Relaxed structures: MoCr

Films of MoCr with (311) faces were cut to different thicknesses. Each has the bulk's composition, and bare surfaces. The in-plane lattice was held at the bulk's, and all atoms relaxed.

MoCr (Fd-3m), relaxed in r2SCAN (VASP):
{"group": "Fd-3m", "origin": 2, "cell": {"a": 6.009}, "sites": [["Cr", "8b", 0.125, 0.125, 0.625], ["Mo", "8a", 0.125, 0.125, 0.125]]}

The (311) surface of MoCr (Fd-3m), 3.6 Å film, relaxed in r2SCAN (VASP) (doubtful):
8
Lattice="7.3597 0 0 -1.2266 4.0682 0 0 0 16.1532" pbc="T T F"
Mo 4.677 1.41 6.999
Cr 2.134 0.644 7.054
Mo 0.039 2.231 7.155
Cr 2.466 2.963 8.043
Cr 4.894 3.695 8.111
Mo 1.188 0.358 8.999
Cr 6.452 1.945 9.1
Mo 3.91 1.179 9.154

The (311) surface of MoCr (Fd-3m), 3.6 Å film, relaxed in PBEsol (GPAW) (doubtful):
8
Lattice="7.3191 0 0 -1.2199 4.0458 0 0 0 16.1532" pbc="T T F"
Cr 2.13 0.642 7.043
Mo 4.65 1.402 7.002
Mo 0.021 2.213 7.177
Cr 2.427 2.939 8.027
Cr 4.892 3.682 8.126
Mo 1.199 0.362 8.976
Cr 6.409 1.932 9.111
Mo 3.889 1.172 9.151

The (311) surface of MoCr (Fd-3m), 5.4 Å film, relaxed in r2SCAN (VASP):
12
Lattice="7.3597 0 0 -1.2266 4.0682 0 0 0 17.9551" pbc="T T F"
Cr 2.598 0.783 6.786
Mo 4.722 1.424 6.975
Mo -0.195 2.16 7.459
Cr 2.433 2.952 7.884
Cr 4.759 3.654 8.347
Mo 1.17 0.353 8.653
Mo 3.736 1.127 9.302
Cr 6.28 1.894 9.608
Cr 1.247 2.595 10.071
Mo 3.874 3.387 10.496
Mo 0.185 0.056 10.98
Cr 2.308 0.696 11.169

The (311) surface of MoCr (Fd-3m), 5.4 Å film, relaxed in PBEsol (GPAW):
12
Lattice="7.3191 0 0 -1.2199 4.0458 0 0 0 17.9551" pbc="T T F"
Cr 2.582 0.778 6.788
Mo 4.696 1.416 6.984
Mo -0.192 2.149 7.465
Cr 2.416 2.935 7.89
Cr 4.752 3.64 8.336
Mo 1.166 0.352 8.659
Mo 3.713 1.12 9.296
Cr 6.226 1.877 9.619
Cr 1.244 2.582 10.065
Mo 3.852 3.368 10.49
Mo 0.183 0.055 10.971
Cr 2.298 0.693 11.167

The (311) surface of MoCr (Fd-3m), 7.2 Å film, relaxed in r2SCAN (VASP):
16
Lattice="7.3597 0 0 -1.2266 4.0682 0 0 0 19.7569" pbc="T T F"
Cr 2.423 0.731 6.742
Mo 4.915 1.482 7.052
Mo 0.176 2.272 7.313
Cr 2.404 2.944 7.845
Cr 4.886 3.692 8.274
Mo 1.224 0.369 8.728
Mo 3.73 1.125 9.181
Cr 6.166 1.859 9.645
Cr 1.194 2.579 10.112
Mo 3.63 3.314 10.576
Mo 0.003 0.001 11.029
Cr 2.474 0.746 11.483
Cr 4.956 1.494 11.911
Mo -0.176 2.166 12.444
Mo 2.445 2.956 12.705
Cr 4.937 3.708 13.015

The (311) surface of MoCr (Fd-3m), 7.2 Å film, relaxed in PBEsol (GPAW):
16
Lattice="7.3191 0 0 -1.2199 4.0458 0 0 0 19.7569" pbc="T T F"
Cr 2.411 0.727 6.757
Mo 4.872 1.469 7.056
Mo 0.101 2.237 7.36
Cr 2.39 2.927 7.854
Cr 4.853 3.67 8.273
Mo 1.216 0.367 8.745
Mo 3.698 1.115 9.193
Cr 6.122 1.846 9.642
Cr 1.197 2.568 10.115
Mo 3.621 3.299 10.563
Mo 0.004 0.001 11.012
Cr 2.466 0.743 11.484
Cr 4.929 1.486 11.903
Mo -0.101 2.176 12.397
Mo 2.448 2.945 12.701
Cr 4.908 3.687 13
